Relaxed structures: PbCdZn6Se8

In PbCdZn6Se8, every Pb atom was replaced by Sn or Hg. Each began in the structure of PbCdZn6Se8, and the atoms and the lattice relaxed within its symmetry.

PbCdZn6Se8 (P-42m), relaxed in PBEsol:
{"group": "P-42m", "cell": {"a": 5.832, "c": 11.678}, "sites": [["Cd", "1c", 0, 0, 0.5], ["Pb", "1a", 0, 0, 0], ["Se", "4n", 0.2595, 0.2595, 0.3737], ["Se", "4n", 0.2797, 0.2797, 0.8563], ["Zn", "1b", 0.5, 0.5, 0.5], ["Zn", "1d", 0.5, 0.5, 0], ["Zn", "4m", 0, 0.5, 0.2578]]}

SnCdZn6Se8 (P-42m), relaxed in PBEsol:
{"group": "P-42m", "cell": {"a": 5.818, "c": 11.668}, "sites": [["Cd", "1c", 0, 0, 0.5], ["Se", "4n", 0.2597, 0.2597, 0.3731], ["Se", "4n", 0.2769, 0.2769, 0.8586], ["Sn", "1a", 0, 0, 0], ["Zn", "1b", 0.5, 0.5, 0.5], ["Zn", "1d", 0.5, 0.5, 0], ["Zn", "4m", 0, 0.5, 0.2569]]}

SnCdZn6Se8 (P-42m), relaxed in r2SCAN:
{"group": "P-42m", "cell": {"a": 5.858, "c": 11.74}, "sites": [["Cd", "1c", 0, 0, 0.5], ["Se", "4n", 0.2598, 0.2598, 0.3731], ["Se", "4n", 0.2766, 0.2766, 0.8583], ["Sn", "1a", 0, 0, 0], ["Zn", "1b", 0.5, 0.5, 0.5], ["Zn", "1d", 0.5, 0.5, 0], ["Zn", "4m", 0, 0.5, 0.2569]]}

HgCdZn6Se8 (P-42m), relaxed in PBEsol:
{"group": "P-42m", "cell": {"a": 5.751, "c": 11.502}, "sites": [["Cd", "1c", 0, 0, 0.5], ["Hg", "1a", 0, 0, 0], ["Se", "4n", 0.2612, 0.2612, 0.3696], ["Se", "4n", 0.2629, 0.2629, 0.8683], ["Zn", "1b", 0.5, 0.5, 0.5], ["Zn", "1d", 0.5, 0.5, 0], ["Zn", "4m", 0, 0.5, 0.2505]]}
